Mo4S3Te5 (P3m1)

The starting structure is that of MoTe2 (P6_3/mmc), with 3/8 of the Te replaced by S in one ordered arrangement.

We optimised the atoms and lattice with plane-wave rVV10 in our DFT code, keeping the symmetry. For comparison we relaxed it with LDA (VASP).

Computing times, on virtual CPUs of a shared Intel Xeon (Granite Rapids) server
Method | k-points | One run
rVV10 (our DFT code) | 10×10×1 | 2 min on 1 CPU
LDA (VASP) | 10×10×1 | not given
r2SCAN+rVV10 (VASP) | 10×10×1 | not given
One run is the wall time to compute the 12-atom cell from scratch, at fixed geometry with those k-points, plus any analysis of its bands, orbitals and charges, which differs between methods.

The formation energy's elemental references include the S8 molecule. The geometry comes from the rVV10 functional, which tends to make lattice constants too large, by up to about 3%.

The crystal is trigonal (P3m1). Its primitive cell in extended XYZ format, in Å:
12
Lattice="3.4508 0 0 -1.7254 2.9885 0 0 0 26.9872" pbc="T T T"
S 0 0 4.876
S 0 0 18.706
S 1.725 0.996 25.285
Mo 1.725 0.996 3.412
Mo 0 0 9.953
Mo 1.725 0.996 17.24
Mo 0 0 23.818
Te 1.725 0.996 8.066
Te 0 0 1.5
Te 1.725 0.996 11.831
Te 1.725 0.996 21.908
Te 0 0 15.329

Formation energy (eV/atom): rVV10 gives −0.422, LDA gives −0.539
Volume per atom (Å³): rVV10 gives 23.19, LDA gives 21.07
Bulk modulus (GPa): rVV10 gives 47
Shear modulus (GPa): rVV10 gives 30
Highest TO phonon at Γ (cm⁻¹): rVV10 gives 382

It has no band gap in rVV10.

At 0 K, rVV10 finds no imaginary vibration at the zone centre.